Relaxed structures: MgS

Films of MgS with (001) faces were cut to different thicknesses. Each has the bulk's composition, and bare surfaces. The in-plane lattice was held at the bulk's, and all atoms relaxed.

The (001) surface of MgS (Fm-3m), 7.8 Å film, relaxed in PBE (VASP):
6
Lattice="3.6936 0 0 0 3.6936 0 0 0 18.2248" pbc="T T F"
S 0 0 6.434
Mg 1.847 1.847 6.606
Mg 0 0 9.112
S 1.847 1.847 9.112
Mg 1.847 1.847 11.619
S 0 0 11.791

The (001) surface of MgS (Fm-3m), 10.4 Å film, relaxed in PBE (VASP):
8
Lattice="3.6936 0 0 0 3.6936 0 0 0 20.8372" pbc="T T F"
S 0 0 6.418
Mg 1.847 1.847 6.639
Mg 0 0 9.035
S 1.847 1.847 9.151
S 0 0 11.687
Mg 1.847 1.847 11.802
Mg 0 0 14.199
S 1.847 1.847 14.419

The (001) surface of MgS (Fm-3m), 13.1 Å film, relaxed in PBE (VASP):
10
Lattice="3.6936 0 0 0 3.6936 0 0 0 23.4495" pbc="T T F"
S 0 0 6.424
Mg 1.847 1.847 6.627
Mg 0 0 9.061
S 1.847 1.847 9.136
S 0 0 11.725
Mg 1.847 1.847 11.725
S 1.847 1.847 14.314
Mg 0 0 14.389
Mg 1.847 1.847 16.823
S 0 0 17.025

The (001) surface of MgS (Fm-3m), 15.7 Å film, relaxed in PBE (VASP):
12
Lattice="3.6936 0 0 0 3.6936 0 0 0 26.0619" pbc="T T F"
S 0 0 6.422
Mg 1.847 1.847 6.631
Mg 0 0 9.052
S 1.847 1.847 9.141
S 0 0 11.711
Mg 1.847 1.847 11.751
Mg 0 0 14.311
S 1.847 1.847 14.351
S 0 0 16.92
Mg 1.847 1.847 17.01
Mg 0 0 19.431
S 1.847 1.847 19.64
